Relaxed structures: Nb4C3Si

The amount of Hf in Nb4C3Si was varied, by putting it in place of one Nb atom (3-fold site) in cells of 48 and 16 atoms. In each cell the atoms and the lattice relaxed.

Hf substituting for Nb (3-fold site) in Nb4C3Si (P63/mmc), 4.17% Hf, relaxed in r2SCAN:
{"group": "P31m", "cell": {"a": 5.523, "c": 22.951}, "sites": [["C", "1a", 0, 0, 0.5008], ["C", "1a", 0, 0, 0.9982], ["C", "2b", "1/3", "2/3", 0.5011], ["C", "2b", "1/3", "2/3", 0.9987], ["C", "3c", 0, 0.3332, 0.8856], ["C", "3c", 0, 0.3336, 0.6139], ["C", "3c", 0, 0.6675, 0.1115], ["C", "3c", 0, 0.6686, 0.388], ["Hf", "1a", 0, 0, 0.1669], ["Nb", "1a", 0, 0, 0.3356], ["Nb", "1a", 0, 0, 0.6655], ["Nb", "1a", 0, 0, 0.8342], ["Nb", "2b", "1/3", "2/3", 0.163], ["Nb", "2b", "1/3", "2/3", 0.3376], ["Nb", "2b", "1/3", "2/3", 0.6653], ["Nb", "2b", "1/3", "2/3", 0.8342], ["Nb", "3c", 0, 0.3318, 0.0559], ["Nb", "3c", 0, 0.3327, 0.4437], ["Nb", "3c", 0, 0.6665, 0.9413], ["Nb", "3c", 0, 0.6669, 0.5584], ["Si", "3c", 0, 0.3494, 0.2515], ["Si", "3c", 0, 0.6669, 0.7498]]}

Hf substituting for Nb (3-fold site) in Nb4C3Si (P63/mmc), 4.17% Hf, relaxed in PBEsol:
{"group": "P31m", "cell": {"a": 5.469, "c": 22.96}, "sites": [["C", "1a", 0, 0, 0.5007], ["C", "1a", 0, 0, 0.9984], ["C", "2b", "1/3", "2/3", 0.5009], ["C", "2b", "1/3", "2/3", 0.999], ["C", "3c", 0, 0.3331, 0.8863], ["C", "3c", 0, 0.3335, 0.6132], ["C", "3c", 0, 0.6671, 0.1112], ["C", "3c", 0, 0.6686, 0.3883], ["Hf", "1a", 0, 0, 0.1664], ["Nb", "1a", 0, 0, 0.3362], ["Nb", "1a", 0, 0, 0.6642], ["Nb", "1a", 0, 0, 0.8354], ["Nb", "2b", "1/3", "2/3", 0.1623], ["Nb", "2b", "1/3", "2/3", 0.3383], ["Nb", "2b", "1/3", "2/3", 0.6641], ["Nb", "2b", "1/3", "2/3", 0.8355], ["Nb", "3c", 0, 0.3319, 0.0558], ["Nb", "3c", 0, 0.3328, 0.4438], ["Nb", "3c", 0, 0.6666, 0.942], ["Nb", "3c", 0, 0.6668, 0.5577], ["Si", "3c", 0, 0.3498, 0.2514], ["Si", "3c", 0, 0.6662, 0.7498]]}

Hf substituting for Nb (3-fold site) in Nb4C3Si (P63/mmc), 12.5% Hf, relaxed in r2SCAN:
16
Lattice="3.1912 0 0 -1.5956 2.7636 0 0 0 23.1008" pbc="T T T"
C 0 0 0.082
Nb 0 1.842 1.378
C 1.596 0.921 2.67
Nb 0 0 3.855
Si 0 1.842 5.792
Nb 0 0 7.727
C 1.596 0.921 8.908
Nb 0 1.842 10.177
C 0 0 11.499
Nb 1.596 0.921 12.815
C 0 1.842 14.089
Nb 0 0 15.266
Si 1.596 0.921 17.238
Hf 0 0 19.312
C 0 1.842 20.584
Nb 1.596 0.921 21.863

Hf substituting for Nb (3-fold site) in Nb4C3Si (P63/mmc), 12.5% Hf, relaxed in PBEsol:
16
Lattice="3.1616 0 0 -1.5808 2.738 0 0 0 23.072" pbc="T T T"
C 0 0 0.078
Nb 0 1.825 1.368
C 1.581 0.913 2.653
Nb 0 0 3.829
Si 0 1.825 5.784
Nb 0 0 7.739
C 1.581 0.913 8.909
Nb 0 1.825 10.175
C 0 0 11.488
Nb 1.581 0.913 12.797
C 0 1.825 14.065
Nb 0 0 15.234
Si 1.581 0.913 17.218
Hf 0 0 19.3
C 0 1.825 20.566
Nb 1.581 0.913 21.838
